Sr2SeSO6 (P-1)

This crystal was derived from PbSO3 (P21/m) by replacing Pb by Sr, then making a 2 + 2 superlattice of S and Se (010) planes.

We optimised the atoms and lattice with plane-wave PBEsol, keeping the symmetry. For comparison we relaxed it with the machine-learned potential MACE-MPA-0 and r2SCAN.

Computing times, on virtual CPUs of a shared Intel Xeon (Granite Rapids) server
Method | k-points | One run
PBEsol | 5×4×2 | 48 s on 1 CPU
r2SCAN | 5×4×2 | 2.4 min on 1 CPU
MACE-MPA-0 | n/a | under 1 s on 1 CPU
One run is the wall time to compute the 20-atom cell from scratch, at fixed geometry with those k-points, plus any analysis of its bands, orbitals and charges, which differs between methods.

In a related crystal, the harmonic-mean electron mass still moved on a denser k-mesh. The formation energy's elemental references include the S8 molecule.

data_Sr2SeSO6
_symmetry_space_group_name_H-M 'P-1'
_symmetry_Int_Tables_number 2
_cell_length_a 4.415
_cell_length_b 6.399
_cell_length_c 10.703
_cell_angle_alpha 90.14
_cell_angle_beta 90.04
_cell_angle_gamma 106.79
loop_
_atom_site_label
_atom_site_fract_x
_atom_site_fract_y
_atom_site_fract_z
O1 0.1853 0.3264 0.0127
O2 0.1743 0.3245 0.5036
O3 0.1882 0.333 0.7497
O4 0.1712 0.3206 0.239
O5 0.707 0.1204 0.12
O6 0.6677 0.1086 0.6324
Se1 0.0693 0.1522 0.629
S1 0.0704 0.1707 0.1237
Sr1 0.3414 0.7202 0.1208
Sr2 0.656 0.3009 0.3716

Property | PBEsol | MACE-MPA-0 | r2SCAN
Band gap (eV) | 3.45 | n/a | 4.01
Formation energy (eV/atom) | −2.122 | −2.191 | n/a
Volume per atom (Å³) | 14.47 | 15.59 | 14.72
Bulk modulus (GPa) | n/a | 52 | n/a
Harmonic-mean electron mass (m_e) | 1.703 | n/a | n/a

In PBEsol the gap is direct in this ordered cell; the valence edge is mainly O p and S p; the conduction edge is mainly O p and Se p.

At 0 K, PBEsol finds no imaginary vibration at the zone centre, though MACE-MPA-0 finds it unstable, with imaginary vibration in a supercell of 80 atoms (down to 31i cm⁻¹).